CdGa2Bi2 (Cmmm)

CdGa2Bi2 was built from CdAl2Bi2 (Cmmm; itself made from InSn4 by substitution) by replacing Al by Ga.

Structure relaxed by r2SCAN in our DFT code. Relaxed separately: LDA (our DFT code) and the machine-learned potential MACE-MPA-0.

Computing times, on virtual CPUs of a shared Intel Xeon (Granite Rapids) server
Method | k-points | One run
r2SCAN (our DFT code) | 12×11×11 | 2.2 min on 4 CPUs
r2SCAN (VASP) | 12×11×11 | not given
LDA (our DFT code) | 12×11×11 | 3.2 min on 1 CPU
MACE-MPA-0 | n/a | under 1 s on 1 CPU
One run is the wall time to compute the 5-atom cell from scratch, at fixed geometry with those k-points, plus any analysis of its bands, orbitals and charges, which differs between methods.

A machine-learned potential finds that this structure, once disturbed, distorts and gains at least 53 meV per atom. The density of states is a broadened average over interpolated bands, and can be 20% or more from the value at the Fermi level itself.

data_CdGa2Bi2
_symmetry_space_group_name_H-M 'Cmmm'
_symmetry_Int_Tables_number 65
_cell_length_a 3.38
_cell_length_b 25.326
_cell_length_c 3.128
_cell_angle_alpha 90
_cell_angle_beta 90
_cell_angle_gamma 90
loop_
_atom_site_label
_atom_site_fract_x
_atom_site_fract_y
_atom_site_fract_z
Ga1 0 0.4116 0
Cd1 0 0 0
Bi1 0 0.1842 0

At 0 K, MACE-MPA-0 finds a vibration that is very soft or unstable. In r2SCAN it is unstable against its elements.

Property | Method and value
Formation energy (eV/atom) | r2SCAN gives 0.213, LDA gives 0.173, MACE-MPA-0 gives 0.119
Volume per atom (Å³) | r2SCAN gives 26.77, LDA gives 25.01, MACE-MPA-0 gives 27.62
Density of states at E_F (states/eV per atom) | r2SCAN gives 0.47, LDA gives 0.49

It has no band gap in r2SCAN, and the states at the Fermi level are mainly Ga p and Bi p.